TiNb3Co7Ag (R3m)

TiNb3Co7Ag was modelled from TiNb3Co7Cu (R3m; itself made from NbCo2 by substitution) by replacing Cu by Ag.

Structure relaxed by PBEsol in the program VASP. Relaxed separately: the machine-learned potential PET-OMat-S.

Computing times, on virtual CPUs of a shared Intel Xeon server
Method | k-points | One run
PBEsol (VASP) | 7×7×7 | not given
PET-OMat-S | n/a | under 1 s on 1 CPU
PBEsol+DMFT (w2dynamics) | 8×8×8 | 20 min on 16 CPUs
One run is the wall time to compute the 12-atom cell from scratch, at fixed geometry with those k-points, plus any analysis of its bands, orbitals and charges, which differs between methods. DMFT's k-points and times are for primitive cells, which can have fewer atoms, and one run covers its bands and all the iterations of its loop.

The properties listed below are for a state with no moment on Co. The density of states is a broadened average over interpolated bands, and can be 20% or more from the value at the Fermi level itself.

Trigonal, R3m (No. 160, hexagonal axes), with a = 4.728 Å, c = 23.697 Å
Ti 3a (0, 0, 0.4922)
Co 9b (0.3417, 0.1709, 0.2256), 9b (0.5033, 0.0066, 0.0662), 3a (0, 0, 0.8126)
Ag 3a (0, 0, 0.3125)
Nb 3a (0, 0, 0.0122), 3a (0, 0, 0.6124), 3a (0, 0, 0.1326)

Property | PBEsol | PET-OMat-S
Formation energy (eV/atom) | −0.083 | −0.056
Volume per atom (Å³) | 12.75 | 13.28
Bulk modulus (GPa) | n/a | 178
Density of states within 0.4 eV of E_F (states/eV per atom) | 1.36 | n/a

It has no band gap in PBEsol, and the states at the Fermi level are mainly Co d. Dynamical mean-field theory (PBEsol+DMFT in w2dynamics; U = 7.3 eV and J = 0.88 eV on Co d; U = 3 eV and J = 0.48 eV on Nb d; U = 3.7 eV and J = 0.57 eV on Ti d) describes the paramagnet at 600 K. Such results depend on U and J. The paramagnet is a Fermi liquid. It has a mass enhancement of 1.4 and no large unscreened d moment.

At 0 K, PET-OMat-S finds it unstable, with imaginary vibration at the zone centre (down to 50i cm⁻¹).